Monoclinic RbK7Co2O6 from first principles

The starting structure is that of RbNa7Co2O6 (C2/m), with Na replaced by K.

VASP relaxed the atoms and the lattice in PBE+U, with PBE PAW potentials (O, K_sv, Co, Rb_sv), a 520 eV cutoff, Gaussian smearing of 0.05 eV, U = 3.32 eV on Co d and 5×5×2 k-points along the computed cell's own vectors. r2SCAN was run once at that geometry, with no U, from the same starting spins. The spins are collinear and spin–orbit coupling is left out, so no moment has an orbital part. An atom's moment is the part within a sphere round it, so the atoms' moments needn't add up to the cell's. In a test, such moments on V to Ni lay typically 0.2 to 0.4 μB from measured ordered moments. In a test, a search of spin orders like the one below ended with antiparallel spins for three in four known antiferromagnets, and with parallel ones for seven in eight ferromagnets.

Computing times, on virtual CPUs of a shared Intel Xeon server
Method | k-points | Work | Runs | Total CPU time
PBE+U (VASP) | 5×5×2 | 1 cell of 16 atoms, relaxed | 4 | 1.8 h
r2SCAN (VASP) | 5×5×2 | 1 cell of 16 atoms, fixed geometry | 1 | 73 min
A total includes any relaxation, mostly from another method's geometry, and further runs for band edges, spin states, other properties or references, whose cells and meshes can differ.

A machine-learned potential finds that the relaxed structure, once disturbed, distorts and gains about 28 meV per atom or more. The PBE+U formation energy is against the pure elements, each relaxed by the same method but with no U on Co. It includes the fitted corrections of Wang et al. (2021) that the Materials Project uses: −0.687 eV for each O and −1.638 eV for each Co. In a test on known compounds, such values lay typically 0.05 eV per atom from measured enthalpies, and over 0.18 in one case of ten. It doesn't show whether the crystal is stable against other compounds.

The crystal is monoclinic, C2/m (No. 12), with a = 11.817 Å, b = 5.097 Å, c = 11.732 Å, β = 93.0°. These and the sites are of the conventional cell, and the computed one has 16 atoms.

Element | Site | Position | Spin moment in PBE+U (μB) | Spin moment in r2SCAN (μB)
O | 4i | 0.5622, 0, 0.2320 | 0.12 | 0.16
O | 4i | 0.3200, 0, 0.1185 | 0.10 | 0.13
O | 4i | 0.3262, 0, 0.3910 | 0.14 | 0.19
K | 4i | 0.1287, 0, 0.2236 | 0.00 | 0.00
K | 4i | 0.2757, 0, 0.6059 | 0.00 | 0.00
K | 4i | 0.7696, 0, 0.1011 | 0.00 | 0.00
K | 2b | 0, 1/2, 0 | 0.00 | 0.00
Co | 4i | 0.4088, 0, 0.2627 | 2.56 | 2.51
Rb | 2c | 0, 0, 1/2 | 0.00 | −0.01

Property | Method and value
Net spin moment of the 16-atom cell | PBE+U gives 6.00 μB, r2SCAN gives 6.00 μB
Formation energy | PBE+U gives −1.368 eV/atom
Volume | PBE+U gives 22.05 Å³ per atom

In PBE+U the state given has parallel spins, and a gap at the computed k-points. Its spins started with sizes of 4 μB on Co. The crystal was first relaxed from a start with parallel spins, and one other pattern of signs was then tried at that geometry. The first state is the one given. The other had antiparallel spins that cancel, and lay within 1 meV per atom of Co of it, above or below. So small a difference leaves the true order open. The relaxation kept the symmetry of the atoms and their starting spins. Any distortions of under 0.02 Å were then averaged out.